Computed properties of Cd4Se2STe (Amm2)

Cd4Se2STe was derived from Cd4S3Te (Amm2; itself made from CdS by substitution) by replacing 66.7% of the S by Se in an ordered pattern.

VASP relaxed the cell in PBE, with PBE PAW potentials (S, Se, Cd, Te), a 450 eV cutoff, Gaussian smearing of 0.02 eV. That geometry also served for the hybrid HSE06@PBE (GPAW). A copy was also relaxed with the machine-learned potential PET-OMat-S.

Computing times, on virtual CPUs of a shared server
Method | k-points | One run
PBE (VASP) | 6×4×4 | not given
mBJ (VASP) | 6×4×4 | not given
HSE06@PBE (GPAW) | 3×2×2 | 84 s on 2 CPUs
PET-OMat-S | n/a | under 1 s on 1 CPU
One run is the wall time to compute the 8-atom cell from scratch, at fixed geometry with those k-points, plus any analysis of its bands, orbitals and charges, which differs between methods.

Spin-orbit coupling is left out of the properties listed below, though the crystal holds Te. The formation energy's elemental references include the S8 molecule.

data_Cd4Se2STe
_symmetry_space_group_name_H-M 'Amm2'
_symmetry_Int_Tables_number 38
_cell_length_a 4.413
_cell_length_b 8.833
_cell_length_c 12.47
_cell_angle_alpha 90
_cell_angle_beta 90
_cell_angle_gamma 90
loop_
_atom_site_label
_atom_site_fract_x
_atom_site_fract_y
_atom_site_fract_z
Se1 0 0.2533 0.3748
S1 0.5 0 0.1242
Cd1 0 0 0.0071
Cd2 0 0 0.4899
Cd3 0.5 0.2335 0.2511
Te1 0.5 0 0.627

At 0 K, PET-OMat-S finds no imaginary vibration in a supercell of 16 atoms. Its PBE energy of mixing from Cd4S3Te and Cd4Se3Te in the Amm2 structure is +5 meV/atom.

Property | PBE | HSE06@PBE | PET-OMat-S
Band gap (eV) | 0.16 | 0.86 | n/a
Formation energy (eV/atom) | −0.559 | n/a | −0.566
Volume per atom (Å³) | 30.38 | n/a | 30.48
Bulk modulus (GPa) | n/a | n/a | 43

The PBE gap is so narrow that the bands may be crossed or inverted. mBJ in the program VASP disagrees on the band gap, giving 1.41 eV.